Monoclinic La3Pd5Ni2As4 from first principles

The starting structure is that of Tb3Pd7P4 (C2/m), with the Pd on one of its sites replaced by Ni, Tb replaced by La, and P replaced by As.

VASP relaxed the atoms and the lattice in PBE, with PBE PAW potentials (Ni_pv, As, Pd, La), a 520 eV cutoff, Gaussian smearing of 0.1 eV and 6×6×6 k-points along the computed cell's own vectors. The spins are collinear and spin–orbit coupling is left out, so no moment has an orbital part. An atom's moment is the part within a sphere round it, so the atoms' moments needn't add up to the cell's.

Computing times, on virtual CPUs of a shared Intel Xeon server
Method | k-points | Work | Runs | Total CPU time
PBE (VASP) | 6×6×6 | 1 cell of 14 atoms, relaxed | 8 | 38 h
A total includes any relaxation, mostly from another method's geometry, and further runs for band edges, spin states, other properties or references, whose cells and meshes can differ.

The PBE formation energy is against the pure elements, each relaxed by the same method, and has no fitted corrections. In a test on known compounds, such values lay typically 0.05 eV per atom from measured enthalpies, and over 0.18 in one case of ten. It doesn't show whether the crystal is stable against other compounds.

The crystal is monoclinic (C2/m). Its 14-atom cell in fractional coordinates:
a, b, c = 4.229, 8.299, 8.29 Å; α, β, γ = 70.29°, 104.78°, 104.76°
Ni 0.3121 0.6605 0.9636
Ni 0.6879 0.3395 0.0364
As 0.3369 0.9387 0.7352
As 0.6631 0.0613 0.2648
As 0.8698 0.6008 0.1387
As 0.1302 0.3992 0.8613
Pd 0.5009 0.7262 0.2756
Pd 0.8448 0.1064 0.5831
Pd 0.4991 0.2738 0.7244
Pd 0.1552 0.8936 0.4169
Pd 0 0.5 0.5
La 0.6785 0.6802 0.6769
La 0.3215 0.3198 0.3231
La 0 0 0

Spin moments in μB, in the same order of atoms:
PBE: 0.00 0.00 0.00 0.00 0.00 0.00 0.00 0.00 0.00 0.00 0.00 0.00 0.00 0.00

Property | Method and value
Net spin moment of the 14-atom cell | PBE gives 0.00 μB
Formation energy | PBE gives −0.861 eV/atom
Volume | PBE gives 18.59 Å³ per atom

In PBE the state given has no atom with a moment of 0.1 μB or more, and no gap or one of under 0.1 eV. Its spins started with sizes of 1.5 μB on Ni. The crystal was first relaxed from a start with parallel spins, and two other patterns of signs were then tried at that geometry. Both ended with much the same moments as the first. An order that wasn't tried may lie lower. The relaxation kept the symmetry of the atoms and their starting spins. Any distortions of under 0.02 Å were then averaged out.